Relaxed structures: TaNb3C4

In TaNb3C4, one Ta atom in 4 was replaced by Ti, V or Mo. All runs used one cell of 32 atoms, in which the atoms and the lattice relaxed.

Ti substituting for Ta in TaNb3C4 (Pmm2), 1 in 4, relaxed in PBEsol:
32
Lattice="-6.2297 0 0 3.1149 0.0001 5.3961 0 10.6587 0.0002" pbc="T T T"
C -3.115 2.672 0.007
C 0 2.679 0.009
C -3.115 7.985 0.006
C 0 7.966 0.023
Nb -4.673 1.434 0.898
Nb -1.557 1.434 0.898
C -4.673 5.332 0.915
C -1.557 5.332 0.915
Nb -4.679 9.221 0.902
Nb -1.551 9.221 0.902
Ta -3.115 3.907 1.797
Ta 0 3.934 1.799
Ta -3.115 6.755 1.8
Ti 0 6.759 1.799
C -3.115 10.656 1.804
C 0 10.656 1.8
C -4.675 2.682 2.69
C -1.555 2.682 2.69
C -1.543 7.962 2.684
C 1.543 7.962 2.684
Nb -3.115 1.437 3.599
Nb 0 1.438 3.598
C -3.115 5.332 3.582
C 0 5.332 3.581
Nb -3.115 9.23 3.6
Nb 0 9.218 3.592
Nb -1.555 3.902 4.497
Nb 1.555 3.902 4.497
Nb -1.558 6.761 4.496
Nb 1.558 6.761 4.496
C -1.561 10.656 4.494
C 1.561 10.656 4.494

V substituting for Ta in TaNb3C4 (Pmm2), 1 in 4, relaxed in PBEsol:
32
Lattice="-6.2193 0 0 3.1096 0.0007 5.3873 0 10.6283 0.0013" pbc="T T T"
C -3.11 2.669 0.007
C 0 2.673 0.01
C 0 7.926 0.041
C -3.11 7.96 0.008
Nb -4.666 1.431 0.897
Nb -1.553 1.431 0.897
C -4.678 5.338 0.922
C -1.541 5.338 0.922
Nb -4.674 9.183 0.904
Nb -1.545 9.183 0.904
Ta -3.11 3.894 1.799
Ta 0 3.948 1.795
Ta -3.11 6.733 1.794
V 0 6.79 1.8
C -3.11 10.62 1.804
C 0 10.621 1.799
C -4.668 2.677 2.685
C -1.551 2.677 2.685
C -1.527 7.923 2.673
C 1.527 7.923 2.673
Nb -3.11 1.428 3.593
Nb 0 1.435 3.591
C -3.11 5.318 3.576
C 0 5.341 3.557
Nb -3.11 9.18 3.595
Nb 0 9.18 3.584
Nb -1.557 3.89 4.487
Nb 1.557 3.89 4.487
Nb -1.553 6.739 4.492
Nb 1.553 6.739 4.492
C -1.56 10.62 4.487
C 1.56 10.62 4.487

Mo substituting for Ta in TaNb3C4 (Pmm2), 1 in 4, relaxed in PBEsol:
32
Lattice="-6.2378 0 0 3.1189 0.0003 5.4025 0 10.633 0.0007" pbc="T T T"
C -3.119 2.667 0.007
C 0 2.668 0.008
C -3.119 7.962 0.009
C 0 7.962 0.002
Nb -4.678 1.429 0.899
Nb -1.56 1.429 0.899
C -4.683 5.327 0.92
C -1.555 5.327 0.92
Nb -4.685 9.186 0.904
Nb -1.553 9.186 0.904
Ta -3.119 3.89 1.803
Ta 0 3.918 1.801
Ta -3.119 6.739 1.801
Mo 0 6.794 1.804
C -3.119 10.628 1.804
C 0 10.627 1.802
C -4.68 2.671 2.693
C -1.558 2.671 2.693
C -4.672 7.959 2.699
C -1.566 7.959 2.699
Nb -3.119 1.43 3.603
Nb 0 1.433 3.603
C -3.119 5.321 3.585
C 0 5.328 3.578
Nb -3.119 9.188 3.604
Nb 0 9.181 3.597
Nb -1.56 3.885 4.5
Nb 1.56 3.885 4.5
Nb -1.559 6.746 4.502
Nb 1.559 6.746 4.502
C -1.562 10.628 4.501
C 1.562 10.628 4.501
